Computed properties of AgInAsI (R3m)

The starting structure is that of HgTe (F-43m), with Te replaced by equal parts of As and I and Hg replaced by equal parts of Ag and In in one ordered arrangement.

Structure relaxed by LDA in the program VASP. Also run on that structure: PBE+D3 (GPAW). Relaxed separately: the machine-learned potential SevenNet-l3i5.

Computing times, on virtual CPUs of a shared server
Method | k-points | One run
LDA (VASP) | 7×7×7 | not given
PBE+D3 (GPAW) | 7×7×7 | 5.2 min on 2 CPUs
SevenNet-l3i5 | n/a | under 1 s on 1 CPU
One run is the wall time to compute the 4-atom cell from scratch, at fixed geometry with those k-points, plus any analysis of its bands, orbitals and charges, which differs between methods.

Spin-orbit coupling is left out of the properties listed below, though the crystal holds I. The formation energy's elemental references include the I2 molecule.

The crystal is trigonal (R3m). Its primitive cell in extended XYZ format, in Å:
4
Lattice="1.1912 -3.5391 -2.1559 0 0 -4.3118 6.6123 3.5389 2.1559" pbc="T T T"
As 1.285 -0.881 -2.156
Ag 3.631 -0.091 -2.156
In 0.205 0.069 0
I 5.229 -0.867 -4.312

In has 3 As at 2.59 and 1 I at 2.93 Å; Ag has 1 As at 2.48 and 3 I at 2.79 Å.

Property | LDA | SevenNet-l3i5 | PBE+D3
Band gap (eV) | 0.00 | n/a | 0.19
Formation energy (eV/atom) | −0.264 | −0.256 | n/a
Volume per atom (Å³) | 29.77 | 32.74 | n/a
Bulk modulus (GPa) | n/a | 32 | n/a
Highest TO phonon at Γ (cm⁻¹) | 224 | 205 | n/a

It has no band gap in LDA.

At 0 K, LDA finds no imaginary vibration at the zone centre.